Relaxed structures: Sb2SSeI2

In Sb2SSeI2, one Sb atom in 8 (3-fold site) was replaced by Mg or Si. All runs used one cell of 24 atoms, in which the atoms and the lattice relaxed.

Mg substituting for Sb (3-fold site) in Sb2SSeI2 (Pmn21), 1 in 8, relaxed in PBE+D3(BJ) (VASP):
24
Lattice="8.025 0 0 0 8.6658 0.2332 -4.0125 0.2831 10.2564" pbc="T T T"
S 1.924 5.107 0.579
S 6.101 5.107 0.579
Sb 1.982 7.445 1.372
Sb 6.043 7.445 1.372
I 4.012 2.067 1.831
I 0 2.112 1.889
I 4.013 6.428 3.602
I 0 6.48 3.589
Sb 2.013 3.354 3.861
Sb 6.012 3.354 3.861
Se 2.009 0.833 4.727
Se 6.016 0.833 4.727
S 0 3.705 5.623
S 4.013 3.678 5.635
Sb 0 1.392 6.575
Sb 4.013 1.36 6.564
I -2.083 6.623 7.125
I 2.083 6.623 7.125
I -2.008 2.697 8.599
I 2.008 2.697 8.599
Sb 0 5.568 9.154
Mg 4.013 5.874 9.201
Se 0 8.189 9.778
Se 4.013 8.416 9.907

Si substituting for Sb (3-fold site) in Sb2SSeI2 (Pmn21), 1 in 8, spin-polarized, relaxed in PBE+D3(BJ) (VASP):
24
Lattice="8.0779 0 0 0 8.5639 0.0632 -4.0389 0.0759 10.2763" pbc="T T T"
S 1.77 5.139 0.416
S 6.308 5.139 0.416
Sb 1.992 7.465 1.38
Sb 6.086 7.465 1.38
I 4.039 2.133 1.714
I 0 2.047 1.773
I 4.039 6.146 3.319
I 0 6.274 3.505
Sb 2.015 3.185 3.861
Sb 6.063 3.185 3.861
Se 2.03 0.654 4.634
Se 6.048 0.654 4.634
S 0 3.46 5.614
S 4.039 3.496 5.596
Sb 0 1.113 6.518
Sb 4.039 1.162 6.498
I -2.076 6.432 7.028
I 2.076 6.432 7.028
I -2.011 2.432 8.504
I 2.011 2.432 8.504
Sb 0 5.451 8.91
Si 4.039 5.762 9.399
Se 0 7.946 9.808
Se 4.039 8.076 9.774
